Relaxed structures: InGa3N4

Biaxial strain was applied to InGa3N4 in the (001) plane. Positive strain is tensile. The atoms and the rest of the lattice relaxed, so that the only stress is the imposed one.

InGa3N4 (Amm2), -2% biaxial strain in the (001) plane, relaxed in r2SCAN (VASP):
{"group": "Amm2", "cell": {"a": 3.204, "b": 6.427, "c": 9.499}, "sites": [["Ga", "2a", 0, 0, 0.4985], ["Ga", "4e", 0.5, 0.249, 0.2503], ["In", "2a", 0, 0, 0], ["N", "2b", 0.5, 0, 0.1407], ["N", "2b", 0.5, 0, 0.6244], ["N", "4d", 0, 0.2365, 0.3679]]}

InGa3N4 (Amm2), -2% biaxial strain in the (001) plane, relaxed in PBEsol (Quantum ESPRESSO):
{"group": "Amm2", "cell": {"a": 3.196, "b": 6.41, "c": 9.475}, "sites": [["Ga", "2a", 0, 0, 0.4986], ["Ga", "4e", 0.5, 0.2494, 0.2502], ["In", "2a", 0, 0, 0], ["N", "2b", 0.5, 0, 0.1404], ["N", "2b", 0.5, 0, 0.6244], ["N", "4d", 0, 0.2369, 0.3681]]}

InGa3N4 (Amm2), -1% biaxial strain in the (001) plane, relaxed in r2SCAN (VASP):
{"group": "Amm2", "cell": {"a": 3.236, "b": 6.492, "c": 9.396}, "sites": [["Ga", "2a", 0, 0, 0.4988], ["Ga", "4e", 0.5, 0.2485, 0.2502], ["In", "2a", 0, 0, 0.9996], ["N", "2b", 0.5, 0, 0.1404], ["N", "2b", 0.5, 0, 0.6249], ["N", "4d", 0, 0.2361, 0.3679]]}

InGa3N4 (Amm2), -1% biaxial strain in the (001) plane, relaxed in PBEsol (Quantum ESPRESSO):
{"group": "Amm2", "cell": {"a": 3.228, "b": 6.476, "c": 9.372}, "sites": [["Ga", "2a", 0, 0, 0.4988], ["Ga", "4e", 0.5, 0.2489, 0.2502], ["In", "2a", 0, 0, 0.9996], ["N", "2b", 0.5, 0, 0.1401], ["N", "2b", 0.5, 0, 0.6249], ["N", "4d", 0, 0.2365, 0.3681]]}

InGa3N4 (Amm2), +1% biaxial strain in the (001) plane, relaxed in r2SCAN (VASP):
{"group": "Amm2", "cell": {"a": 3.302, "b": 6.623, "c": 9.186}, "sites": [["Ga", "2a", 0, 0, 0.4992], ["Ga", "4e", 0.5, 0.2475, 0.2502], ["In", "2a", 0, 0, 0.9988], ["N", "2b", 0.5, 0, 0.1398], ["N", "2b", 0.5, 0, 0.6258], ["N", "4d", 0, 0.2355, 0.3679]]}

InGa3N4 (Amm2), +1% biaxial strain in the (001) plane, relaxed in PBEsol (Quantum ESPRESSO):
{"group": "Amm2", "cell": {"a": 3.294, "b": 6.606, "c": 9.157}, "sites": [["Ga", "2a", 0, 0, 0.4993], ["Ga", "4e", 0.5, 0.248, 0.2502], ["In", "2a", 0, 0, 0.9989], ["N", "2b", 0.5, 0, 0.1395], ["N", "2b", 0.5, 0, 0.6258], ["N", "4d", 0, 0.2359, 0.3681]]}

InGa3N4 (Amm2), +2% biaxial strain in the (001) plane, relaxed in r2SCAN (VASP):
{"group": "Amm2", "cell": {"a": 3.335, "b": 6.689, "c": 9.075}, "sites": [["Ga", "2a", 0, 0, 0.4994], ["Ga", "4e", 0.5, 0.2471, 0.2503], ["In", "2a", 0, 0, 0.9985], ["N", "2b", 0.5, 0, 0.1396], ["N", "2b", 0.5, 0, 0.6263], ["N", "4d", 0, 0.2352, 0.3679]]}

InGa3N4 (Amm2), +2% biaxial strain in the (001) plane, relaxed in PBEsol (Quantum ESPRESSO):
{"group": "Amm2", "cell": {"a": 3.326, "b": 6.672, "c": 9.044}, "sites": [["Ga", "2a", 0, 0, 0.4995], ["Ga", "4e", 0.5, 0.2476, 0.2502], ["In", "2a", 0, 0, 0.9985], ["N", "2b", 0.5, 0, 0.1393], ["N", "2b", 0.5, 0, 0.6262], ["N", "4d", 0, 0.2357, 0.368]]}

InGa3N4 (Amm2), +2% biaxial strain in the (001) plane, other dimensions held, relaxed in r2SCAN (VASP):
{"group": "Amm2", "cell": {"a": 3.335, "b": 6.689, "c": 9.292}, "sites": [["Ga", "2a", 0, 0, 0.4989], ["Ga", "4e", 0.5, 0.2471, 0.2502], ["In", "2a", 0, 0, 0.9991], ["N", "2b", 0.5, 0, 0.1397], ["N", "2b", 0.5, 0, 0.6257], ["N", "4d", 0, 0.2359, 0.3681]]}

InGa3N4 (Amm2), +2% biaxial strain in the (001) plane, other dimensions held, relaxed in PBEsol (Quantum ESPRESSO):
{"group": "Amm2", "cell": {"a": 3.326, "b": 6.672, "c": 9.266}, "sites": [["Ga", "2a", 0, 0, 0.499], ["Ga", "4e", 0.5, 0.2476, 0.2502], ["In", "2a", 0, 0, 0.9991], ["N", "2b", 0.5, 0, 0.1393], ["N", "2b", 0.5, 0, 0.6257], ["N", "4d", 0, 0.2362, 0.3682]]}
